CsRb2WO3F3 (R3)

CsRb2WO3F3 was modelled from Rb3WO3F3 (R3) by replacing 33.3% of the Rb by Cs in an ordered pattern.

PBEsol: plane-wave DFT (our DFT code), gave the structure
HSE06: hybrid DFT (our DFT code), at the PBEsol geometry
PET-OMat-S: machine-learned potential, relaxed for itself

Computing times, on virtual CPUs of a shared AMD EPYC server
Method | k-points | One run
PBEsol (our DFT code) | 5×5×5 | 31 s on 1 CPU
r2SCAN (our DFT code) | 5×5×5 | 28 s on 1 CPU
mBEEF (VASP) | 5×5×5 | not given
HSE06 (our DFT code) | 3×3×3 | 44 s on 1 CPU
DD-RSH-CAM (our DFT code) | 3×3×3 | 57 s on 1 CPU
HSE06+BSE (VASP) | 4×4×4 | not given
PET-OMat-S | n/a | under 1 s on 1 CPU
One run is the wall time to compute the 10-atom cell from scratch, at fixed geometry with those k-points, plus any analysis of its bands, orbitals and charges, which differs between methods. One run of DD-RSH-CAM (our DFT code) leaves out the run for its permittivity. The time of a method with +BSE in its name includes its semilocal bands and screening, but not the run whose gap it borrows.

Spin-orbit coupling is left out of the properties listed below, though the crystal holds W.

data_CsRb2WO3F3
_symmetry_space_group_name_H-M 'R3'
_symmetry_Int_Tables_number 146
_cell_length_a 6.52
_cell_length_b 6.52
_cell_length_c 15.807
_cell_angle_alpha 90
_cell_angle_beta 90
_cell_angle_gamma 120
loop_
_atom_site_label
_atom_site_fract_x
_atom_site_fract_y
_atom_site_fract_z
O1 0.3924 0.1379 0.136
F1 0.2521 0.4082 0.3268
Cs1 0 0 0.9959
Rb1 0 0 0.2397
Rb2 0 0 0.5036
W1 0 0 0.7523

At 0 K, PBEsol finds no imaginary vibration at the zone centre. Its PBEsol energy of mixing from Rb3WO3F3 and Cs3WO3F3 in the R3 structure is −7 meV/atom.

Property | Method and value
Band gap (eV) | PBEsol gives 4.57, HSE06 gives 6.14
Formation energy (eV/atom) | PBEsol gives −2.570
Volume per atom (Å³) | PBEsol gives 19.40, PET-OMat-S gives 20.76
Mean static permittivity | PBEsol gives 7.9
Bulk modulus (GPa) | PBEsol gives 34, PET-OMat-S gives 30
Harmonic-mean electron mass (m_e) | PBEsol gives 2.780

In PBEsol the gap is direct; the valence edge is mainly O p. The hybrid DD-RSH-CAM in our DFT code disagrees on the band gap, giving 8.90 eV. Excitons were added by the Bethe-Salpeter equation (HSE06+BSE, in VASP), on PBEsol bands moved rigidly to the gap of HSE06. In tests, such excitons' binding energies lay up to 35% above those of published calculations. The ions are held still. In a polar crystal their screening weakens the real binding, at times severalfold if it is well under 1 eV. The equation's k-mesh and limited bands can put its refractive index 5% off, or 10% near the absorption edge. HSE06's gap is often 1 to 3 eV too narrow in a wide-gap crystal, and about 1 eV in a thin film, which puts the excitons too low by as much, and an index up to 15% too high. In HSE06+BSE, the lowest direct exciton's binding energy is 3.19 eV, the lowest bright exciton's energy is 4.37 eV and the mean refractive index at 589 nm is 1.70. The binding energy counts from the smallest direct gap, and that exciton is dark or weak.